Relaxed structures: ZrO2

Films of ZrO2 were cut with (001) or (100) faces. Each has the bulk's composition, and bare surfaces. The in-plane lattice was held at the bulk's, and all atoms relaxed.

The (001) surface of ZrO2 (P42/mnm), 8.2 Å film, relaxed in PBE (VASP):
15
Lattice="4.9028 0 0 0 4.9028 0 0 0 19.5325" pbc="T T F"
O 3.872 1.03 6.532
O 1.03 3.872 6.532
Zr 2.451 2.451 6.697
Zr 0 0 7.987
O 1.503 1.503 8.133
O 3.4 3.4 8.133
O 3.943 0.96 9.766
Zr 2.451 2.451 9.766
O 0.96 3.943 9.766
O 1.503 1.503 11.399
O 3.4 3.4 11.399
Zr 0 0 11.546
Zr 2.451 2.451 12.836
O 3.872 1.03 13.001
O 1.03 3.872 13.001
